Relaxed structures: Sc2Zr3Co2

In Sc2Zr3Co2, a fraction x of the Zr atoms was replaced by Hf. Every composition used one cell of 14 atoms with 6 of these sites, and the atoms and the lattice relaxed.

Sc2Zr3Co2 (P-1), relaxed in r2SCAN:
{"group": "P-1", "cell": {"a": 3.321, "b": 5.791, "c": 7.937, "alpha": 70.8, "beta": 77.93, "gamma": 73.35}, "sites": [["Co", "2i", 0.3347, 0.0948, 0.2359], ["Sc", "2i", 0.3398, 0.5112, 0.8092], ["Zr", "1a", 0, 0, 0], ["Zr", "2i", 0.117, 0.201, 0.5651]]}

Sc2Zr3Co2 (P-1), relaxed in PBEsol:
{"group": "P-1", "cell": {"a": 3.308, "b": 5.691, "c": 7.84, "alpha": 70.5, "beta": 77.85, "gamma": 73.14}, "sites": [["Co", "2i", 0.338, 0.0929, 0.2313], ["Sc", "2i", 0.3415, 0.5094, 0.8077], ["Zr", "1a", 0, 0, 0], ["Zr", "2i", 0.1171, 0.2031, 0.5623]]}

Sc2HfZr2Co2 (P1), relaxed in PBEsol:
14
Lattice="-5.4475 1.6488 0.0124 -0.0018 6.5893 -0.0017 -2.219 -1.6449 -7.3051" pbc="T T T"
Hf -2.222 4.944 -7.305
Sc -4.567 0.002 -5.901
Sc -4.563 3.298 -5.895
Co -6.64 1.648 -5.608
Co -6.623 4.95 -5.589
Zr -2.349 1.651 -4.1
Zr -2.357 4.944 -4.107
Zr -5.304 1.648 -3.18
Hf -5.317 4.944 -3.19
Co -1.029 1.642 -1.695
Co -1.029 4.947 -1.696
Sc -3.117 3.299 -1.398
Sc -3.11 6.587 -1.394
Zr -5.45 4.943 -0.002

Sc4Hf3Zr3Co4 (P-1), relaxed in PBEsol:
{"group": "P-1", "cell": {"a": 5.691, "b": 6.584, "c": 7.781, "alpha": 102.18, "beta": 101.78, "gamma": 106.84}, "sites": [["Co", "2i", 0.094, 0.7141, 0.7677], ["Co", "2i", 0.0976, 0.2172, 0.7652], ["Hf", "1c", 0, 0.5, 0], ["Hf", "2i", 0.2008, 0.1593, 0.4378], ["Sc", "2i", 0.4936, 0.576, 0.8083], ["Sc", "2i", 0.4936, 0.0748, 0.8076], ["Zr", "1a", 0, 0, 0], ["Zr", "2i", 0.2053, 0.6611, 0.4384]]}

Sc4Hf5ZrCo4 (P1), relaxed in PBEsol:
14
Lattice="-5.4422 1.6411 0.0342 -0.002 6.5579 -0.0012 -2.1877 -1.6375 -7.2648" pbc="T T T"
Hf -2.188 1.641 -7.253
Sc -4.515 0.003 -5.854
Sc -4.51 3.281 -5.856
Co -6.58 1.647 -5.528
Co -6.605 4.918 -5.543
Hf -2.343 1.638 -4.074
Hf -2.333 4.924 -4.087
Hf -5.305 1.641 -3.151
Zr -5.293 4.92 -3.164
Co -1.041 1.644 -1.695
Co -1.051 4.914 -1.696
Sc -3.109 3.276 -1.378
Sc -3.108 6.563 -1.377
Hf -5.441 1.641 0.033

Sc2Hf3Co2 (P-1), relaxed in r2SCAN:
{"group": "P-1", "cell": {"a": 3.283, "b": 5.755, "c": 7.842, "alpha": 71.43, "beta": 77.92, "gamma": 73.44}, "sites": [["Co", "2i", 0.3309, 0.1003, 0.2379], ["Hf", "1a", 0, 0, 0], ["Hf", "2i", 0.1177, 0.2005, 0.5643], ["Sc", "2i", 0.3421, 0.507, 0.8088]]}

Sc2Hf3Co2 (P-1), relaxed in PBEsol:
{"group": "P-1", "cell": {"a": 3.275, "b": 5.679, "c": 7.743, "alpha": 71.23, "beta": 77.81, "gamma": 73.28}, "sites": [["Co", "2i", 0.3335, 0.0983, 0.2348], ["Hf", "1a", 0, 0, 0], ["Hf", "2i", 0.1177, 0.2028, 0.5617], ["Sc", "2i", 0.344, 0.5042, 0.8079]]}
